Computed properties of CaInBr6 (Fm-3m)

This crystal was built from CaInF6 (Fm-3m) by replacing F by Br.

VASP relaxed the cell in r2SCAN, with PBE PAW potentials (Ca_sv, Br, In_d), a 520 eV cutoff, Gaussian smearing of 0.1 eV. A copy was also relaxed with PBEsol (GPAW) and the machine-learned potential PET-MAD-S 1.6.

Computing times, on virtual CPUs of a shared AMD EPYC server
Method | k-points | One run
r2SCAN (VASP) | 6×6×6 | not given
r2SCAN (GPAW) | 6×6×6 | 4.8 min on 8 CPUs
PBEsol (GPAW) | 6×6×6 | 3.8 min on 2 CPUs
r2SCAN+D3(BJ) (GPAW) | 6×6×6 | 4.8 min on 8 CPUs
SCAN+rVV10 (VASP) | 6×6×6 | not given
HSE06 (VASP) | 6×6×6 | not given
HSEsol (VASP) | 6×6×6 | not given
PET-MAD-S 1.6 | n/a | under 1 s on 1 CPU
One run is the wall time to compute the 8-atom cell from scratch, at fixed geometry with those k-points, plus any analysis of its bands, orbitals and charges, which differs between methods. HSE06 (VASP) takes its exact exchange from every second k-point along each axis. HSEsol (VASP) takes its exact exchange from every second k-point along each axis.

A machine-learned potential finds that this structure, once disturbed, distorts and gains at least 103 meV per atom. The formation energy's elemental references include the Br2 molecule. The density of states is a broadened average over interpolated bands, and can be 20% or more from the value at the Fermi level itself.

Property | Method and value
Formation energy (eV/atom) | r2SCAN gives −1.261, PBEsol gives −1.111, PET-MAD-S 1.6 gives −1.263
Volume per atom (Å³) | r2SCAN gives 42.25, PBEsol gives 41.20, PET-MAD-S 1.6 gives 42.53
Bulk modulus (GPa) | r2SCAN gives 23, PBEsol gives 23, PET-MAD-S 1.6 gives 22
Density of states at E_F (states/eV per atom) | r2SCAN gives 1.06, PBEsol gives 1.02
Shear modulus (GPa) | r2SCAN gives 7, PBEsol gives 6, PET-MAD-S 1.6 gives 7
Highest phonon at Γ (cm⁻¹) | PBEsol gives 189, PET-MAD-S 1.6 gives 192

It has no band gap in r2SCAN, and the states at the Fermi level are mainly Br p. It has none in HSE06 or HSEsol either.

At 0 K, PBEsol finds a vibration that is very soft or unstable.

Cubic, Fm-3m (No. 225), with a = 11.058 Å
Br 24e (0, 0, 0.2592)
Ca 4a (0, 0, 0)
In 4b (0, 0, 1/2)